Crystal record: Ag2InAlSe4 (Ama2)

This crystal was built from Ag2InAlSe4 (I-4) by rearranging the Ag and In atoms into a pattern of space group Ama2.

Method
Structure relaxed by PBEsol in the program VASP. Relaxed separately: the machine-learned potential MACE-MPA-0.

Computing times, on virtual CPUs of a shared server
Method | k-points | One run
PBEsol (VASP) | 4×4×3 | 5.4 min on 1 CPU
MACE-MPA-0 | n/a | under 1 s on 1 CPU
One run is the wall time to compute the 16-atom cell from scratch, at fixed geometry with those k-points, plus any analysis of its bands, orbitals and charges, which differs between methods.

Structure
{"space_group": "Ama2 (No. 40)", "abc_angstrom": [8.476, 8.439, 11.519], "angles": [90, 90, 90], "sites": [["Al", "4b", 0.75, 0.2321, 0.2514], ["Se", "4b", 0.75, 0.0102, 0.3687], ["Se", "4b", 0.25, 0.0149, 0.8689], ["Se", "8c", 0.0167, 0.2388, 0.6312], ["Ag", "4b", 0.25, 0.2441, 0.2462], ["Ag", "4a", 0, 0, 0.4886], ["In", "4a", 0, 0, 0.0137]]}

Al has 4 Se at 2.31 to 2.53 Å; In has 4 Se at 2.59 to 2.70 Å; Ag has 4 Se at 2.53 to 2.69 Å.

Stability
At 0 K, MACE-MPA-0 finds no imaginary vibration at the zone centre. In PBEsol another ordering, of space group C2, lies 42 meV/atom lower.

Properties
Property | Method and value
Formation energy (eV/atom) | PBEsol gives −0.429, MACE-MPA-0 gives −0.499
Volume per atom (Å³) | PBEsol gives 25.75, MACE-MPA-0 gives 27.21
Bulk modulus (GPa) | MACE-MPA-0 gives 44

It has no band gap in PBEsol.